Relaxed structures: MgCd3S2Se2

In MgCd3S2Se2, a fraction x of the Se atoms was replaced by Te. Every composition used one cell of 8 atoms with 2 of these sites, and the atoms and the lattice relaxed.

MgCd3S2Se2 (Fmm2), relaxed in r2SCAN+D4 (our DFT code):
{"group": "Fmm2", "cell": {"a": 8.381, "b": 8.4, "c": 11.848}, "sites": [["Cd", "4a", 0, 0, 0.7544], ["Cd", "8b", 0.25, 0.25, 0.4939], ["Mg", "4a", 0, 0, 0.2579], ["S", "8d", 0.2438, 0, 0.3719], ["Se", "8c", 0, 0.2425, 0.128]]}

MgCd3S2TeSe (Cm), relaxed in PBEsol (our DFT code):
{"group": "Cm", "cell": {"a": 8.52, "b": 8.52, "c": 7.348, "beta": 125.3}, "sites": [["Cd", "2a", 0.2533, 0, 0.486], ["Cd", "4b", 0.2622, 0.2602, 0.0214], ["Mg", "2a", 0.2198, 0.5, 0.4683], ["S", "4b", 0.1283, 0.2529, 0.255], ["Se", "2a", 0.1302, 0.5, 0.7467], ["Te", "2a", 0.1157, 0, 0.7462]]}

MgCd3S2TeSe (Cm), relaxed in r2SCAN+D4 (our DFT code):
{"group": "Cm", "cell": {"a": 8.57, "b": 8.545, "c": 7.37, "beta": 125.32}, "sites": [["Cd", "2a", 0.2469, 0.5, 0.5148], ["Cd", "4b", 0.2378, 0.2394, 0.9785], ["Mg", "2a", 0.2788, 0, 0.5299], ["S", "4b", 0.3717, 0.2449, 0.744], ["Se", "2a", 0.3701, 0, 0.2555], ["Te", "2a", 0.3853, 0.5, 0.2548]]}

MgCd3S2TeSe (Cm), relaxed in LDA (CP2K):
{"group": "Cm", "cell": {"a": 8.479, "b": 8.487, "c": 7.315, "beta": 125.29}, "sites": [["Cd", "2a", 0.2536, 0, 0.4866], ["Cd", "4b", 0.2624, 0.2603, 0.0207], ["Mg", "2a", 0.2192, 0.5, 0.4692], ["S", "4b", 0.1283, 0.2521, 0.2543], ["Se", "2a", 0.1296, 0.5, 0.7476], ["Te", "2a", 0.1161, 0, 0.7465]]}

MgCd3S2Te2 (Fmm2), relaxed in r2SCAN (our DFT code):
{"group": "Fmm2", "cell": {"a": 8.751, "b": 8.77, "c": 12.268}, "sites": [["Cd", "4a", 0, 0, 0.7605], ["Cd", "8b", 0.25, 0.25, 0.4848], ["Mg", "4a", 0, 0, 0.2719], ["S", "8d", 0.2458, 0, 0.3721], ["Te", "8c", 0, 0.2421, 0.1269]]}

MgCd3S2Te2 (Fmm2), relaxed in LDA (CP2K):
{"group": "Fmm2", "cell": {"a": 8.632, "b": 8.656, "c": 12.135}, "sites": [["Cd", "4a", 0, 0, 0.2399], ["Cd", "8b", 0.25, 0.25, 0.0149], ["Mg", "4a", 0, 0, 0.7278], ["S", "8c", 0, 0.2489, 0.6272], ["Te", "8d", 0.2431, 0, 0.8741]]}
